Computed properties of TaIrAuNi (I-4m2)

This crystal was modelled from TaIrPtNi (I-4m2) by replacing Pt by Au.

How was it computed?
Our DFT code relaxed the cell in r2SCAN, with our DFT code's soft PAW datasets, plane waves to 500 eV, Gaussian smearing of 0.1 eV. A copy was also relaxed with the hybrid HSE06 (our DFT code), PBEsol (our DFT code) and the machine-learned potential MACE-MPA-0.

Computing times, on virtual CPUs of a shared Intel Xeon server
Method | k-points | One run
r2SCAN (our DFT code) | 13×13×13 | 2.6 min on 1 CPU
r2SCAN (VASP) | 13×13×13 | not given
PBEsol (our DFT code) | 13×13×13 | 98 s on 1 CPU
r2SCAN+rVV10 (VASP) | 13×13×13 | not given
HSE06 (our DFT code) | 11×11×11 | 86 s on 8 CPUs
MACE-MPA-0 | n/a | under 1 s on 1 CPU
PBEsol+DMFT (w2dynamics) | 16×16×16 | not given
One run is the wall time to compute the 4-atom cell from scratch, at fixed geometry with those k-points, plus any analysis of its bands, orbitals and charges, which differs between methods. DMFT's k-points and times are for primitive cells, which can have fewer atoms, and one run covers its bands and all the iterations of its loop.

The properties listed below are for a state with no moment on Ni. The Fermi velocity is from interpolated bands, which at times puts it 10 to 20% too low. HSE06 tends to make a metal's bands too wide and its moments too large, so a GGA is often nearer to measurement. The density of states is a broadened average over interpolated bands, and can be 20% or more from the value at the Fermi level itself.

Where are the atoms?
data_TaIrAuNi
_symmetry_space_group_name_H-M 'I-4m2'
_symmetry_Int_Tables_number 119
_cell_length_a 3.867
_cell_length_b 3.867
_cell_length_c 7.853
_cell_angle_alpha 90
_cell_angle_beta 90
_cell_angle_gamma 90
loop_
_atom_site_label
_atom_site_fract_x
_atom_site_fract_y
_atom_site_fract_z
Ni1 0 0 0.5
Ta1 0 0 0
Ir1 0.5 0 0.25
Au1 0 0.5 0.25

What does the calculation predict?
Property | r2SCAN | HSE06 | PBEsol | MACE-MPA-0
Formation energy (eV/atom) | −0.299 | −0.323 | −0.316 | −0.254
Volume per atom (Å³) | 14.68 | 14.58 | 14.49 | 14.96
Bulk modulus (GPa) | n/a | n/a | 269 | 241
Density of states at E_F (states/eV per atom) | 0.42 | 0.33 | 0.44 | n/a
Shear modulus (GPa) | n/a | n/a | 112 | 89
Debye temperature from elasticity (K) | n/a | n/a | 342 | 307
Highest phonon at Γ (cm⁻¹) | 193 | 202 | 194 | 181
Mean Fermi velocity (10⁵ m/s) | 4.8 | 6.3 | 4.6 | n/a

It has no band gap in r2SCAN. It has none in HSE06 either. Dynamical mean-field theory (PBEsol+DMFT in w2dynamics; U = 8.5 eV and J = 0.93 eV on Ni d) describes the paramagnet at 600 K. Such results depend on U and J. The paramagnet is a Fermi liquid. It has a mass enhancement of 1.2 and no large unscreened d moment.

What is known of its stability?
At 0 K, r2SCAN finds no imaginary vibration at the zone centre.